Relaxed structures: GaN

One point defect at a time was put into GaN: N vacancy; Ga vacancy; N interstitial. The perfect cell has 32 atoms. Its lattice was held, and the atoms relaxed.

A neutral N vacancy in GaN (F-43m), 32-atom cell, relaxed in PBE (VASP):
{"group": "I-43m", "cell": {"a": 9.098}, "sites": [["Ga", "8c", 0.1229, 0.1229, 0.1229], ["Ga", "24g", 0.125, 0.125, 0.6252], ["N", "6b", 0, 0, 0.5], ["N", "24g", 0.0003, 0.2492, 0.7508]]}

A neutral Ga vacancy in GaN (F-43m), 32-atom cell, spin-polarized, relaxed in PBE (VASP):
{"group": "I-43m", "cell": {"a": 9.098}, "sites": [["Ga", "6b", 0, 0, 0.5], ["Ga", "24g", 0.0024, 0.2499, 0.2499], ["N", "8c", 0.1377, 0.1377, 0.8623], ["N", "24g", 0.1244, 0.3752, 0.6248]]}

A neutral N interstitial in GaN (F-43m), 32-atom cell, spin-polarized, relaxed in PBE (VASP):
{"group": "Fmm2", "cell": {"a": 12.867, "b": 12.867, "c": 9.098}, "sites": [["Ga", "8c", 0, 0.1261, 0.3799], ["Ga", "8c", 0, 0.1355, 0.8523], ["Ga", "8d", 0.1259, 0, 0.6241], ["Ga", "8d", 0.1362, 0, 0.1517], ["Ga", "16e", 0.1265, 0.2457, 0.1236], ["Ga", "16e", 0.2455, 0.1264, 0.8799], ["N", "4a", 0, 0, 0.0763], ["N", "4a", 0, 0, 0.5018], ["N", "4a", 0, 0, 0.9285], ["N", "8b", 0.25, 0.25, 0.0017], ["N", "8c", 0, 0.2457, 0.0003], ["N", "8d", 0.246, 0, 0.0034], ["N", "16e", 0.1284, 0.1286, 0.7412], ["N", "16e", 0.1285, 0.1286, 0.2624]]}
